Orthorhombic VCrN2 from first principles

VCrN2 was built from NbWN2 (Pmm2; itself made from WN by substitution) by replacing W by Cr, then replacing Nb by V.

Method
Quantum ESPRESSO relaxed the cell in PBEsol, with GBRV 1.5 ultrasoft PBEsol pseudopotentials, cutoffs of 50 Ry for the orbitals and 400 Ry for the density, and Gaussian smearing of 0.1 eV. A copy was also relaxed with the machine-learned potential PET-OMat-S and PBE (VASP).

Computing times, on virtual CPUs of a shared server
Method | k-points | One run
PBEsol (Quantum ESPRESSO) | 14×14×8 | 72 s on 4 CPUs
PBE (VASP) | 14×14×8 | not given
PET-OMat-S | n/a | under 1 s on 1 CPU
One run is the wall time to compute the 4-atom cell from scratch, at fixed geometry with those k-points, plus any analysis of its bands, orbitals and charges, which differs between methods.

The properties listed below are for a state with no moment on Cr. The Fermi velocity is from interpolated bands, which at times puts it 10 to 20% too low. The density of states is a broadened average over interpolated bands, and can be 20% or more from the value at the Fermi level itself.

Structure
The crystal is orthorhombic (Pmm2). Its primitive cell in extended XYZ format, in Å:
4
Lattice="0 2.6767 0 0 0 -2.5917 -4.6449 0 0" pbc="T T T"
N -3.864 1.338 0
N -1.559 0 0
V -0.002 0 -1.296
Cr -2.317 1.338 -1.296

Properties
Property | Method and value
Formation energy (eV/atom) | PBEsol gives −1.095, PET-OMat-S gives −0.943, PBE gives −0.848
Volume per atom (Å³) | PBEsol gives 8.06, PET-OMat-S gives 8.29, PBE gives 8.35
Bulk modulus (GPa) | PET-OMat-S gives 381
Density of states at E_F (states/eV per atom) | PBEsol gives 0.49, PBE gives 0.52
Mean Fermi velocity (10⁵ m/s) | PBEsol gives 2.6, PBE gives 2.4

It has no band gap in PBEsol, and the states at the Fermi level are mainly Cr d and V d.

Stability
At 0 K, PET-OMat-S finds no imaginary vibration at the zone centre.